Cubic V2Co21C6 from first principles

The starting structure is that of Mo2Co21B6 (Fm-3m), with Mo replaced by V, and B replaced by C.

VASP relaxed the atoms and the lattice in PBE, with PBE PAW potentials (C, V_pv, Co), a 520 eV cutoff, Gaussian smearing of 0.1 eV and 5×5×5 k-points along the computed cell's own vectors. The spins are collinear and spin–orbit coupling is left out, so no moment has an orbital part. An atom's moment is the part within a sphere round it, so the atoms' moments needn't add up to the cell's. In a test, such moments on V to Ni lay typically 0.2 to 0.4 μB from measured ordered moments.

Computing times, on virtual CPUs of a shared server
Method | k-points | Work | Runs | Total CPU time
PBE (VASP) | 5×5×5 | 1 cell of 29 atoms, relaxed | 4 | 24 h
A total includes any relaxation, mostly from another method's geometry, and further runs for band edges, spin states, other properties or references, whose cells and meshes can differ.

The PBE formation energy is against the pure elements, each relaxed by the same method, and has no fitted corrections. In a test on known compounds, such values lay typically 0.05 eV per atom from measured enthalpies, and over 0.18 in one case of ten. It doesn't show whether the crystal is stable against other compounds.

The crystal is cubic (Fm-3m). Its 29-atom cell in JSON:
{"lattice_angstrom": [[0.0, 5.1458, 5.1458], [5.1458, 0.0, 5.1458], [5.1458, 5.1458, 0.0]], "species": ["C", "C", "C", "C", "C", "C", "V", "V", "Co", "Co", "Co", "Co", "Co", "Co", "Co", "Co", "Co", "Co", "Co", "Co", "Co", "Co", "Co", "Co", "Co", "Co", "Co", "Co", "Co"], "fractional": [[0.7244, 0.7244, 0.2756], [0.2756, 0.7244, 0.2756], [0.7244, 0.2756, 0.2756], [0.2756, 0.2756, 0.7244], [0.7244, 0.2756, 0.7244], [0.2756, 0.7244, 0.7244], [0.75, 0.75, 0.75], [0.25, 0.25, 0.25], [0.0, 0.0, 0.0], [0.6177, 0.6177, 0.147], [0.6177, 0.147, 0.6177], [0.147, 0.6177, 0.6177], [0.6177, 0.6177, 0.6177], [0.3823, 0.3823, 0.853], [0.3823, 0.853, 0.3823], [0.853, 0.3823, 0.3823], [0.3823, 0.3823, 0.3823], [0.0, 0.0, 0.3367], [0.6633, 0.0, 0.3367], [0.0, 0.6633, 0.3367], [0.6633, 0.3367, 0.0], [0.0, 0.3367, 0.0], [0.0, 0.3367, 0.6633], [0.3367, 0.6633, 0.0], [0.3367, 0.0, 0.6633], [0.3367, 0.0, 0.0], [0.0, 0.0, 0.6633], [0.0, 0.6633, 0.0], [0.6633, 0.0, 0.0]]}

Spin moments in μB, in the same order of atoms:
PBE: −0.02 −0.02 −0.02 −0.02 −0.02 −0.02 −0.29 −0.29 1.59 0.25 0.25 0.25 0.25 0.25 0.25 0.25 0.25 1.22 1.22 1.22 1.22 1.22 1.22 1.22 1.22 1.22 1.22 1.22 1.22

Net spin moment of the 29-atom cell: PBE gives 17.18 μB
Formation energy: PBE gives 0.013 eV/atom
Volume: PBE gives 9.40 Å³ per atom

In PBE the state given has antiparallel spins that don't cancel, and no gap or one of under 0.1 eV. Its spins started with sizes of 2.5 μB on V and 2.5 μB on Co. The crystal was first relaxed from a start with parallel spins, and two other patterns of signs were then tried at that geometry. Both ended with much the same moments as the first. An order that wasn't tried may lie lower. The relaxation kept the symmetry of the atoms and their starting spins. Any distortions of under 0.02 Å were then averaged out.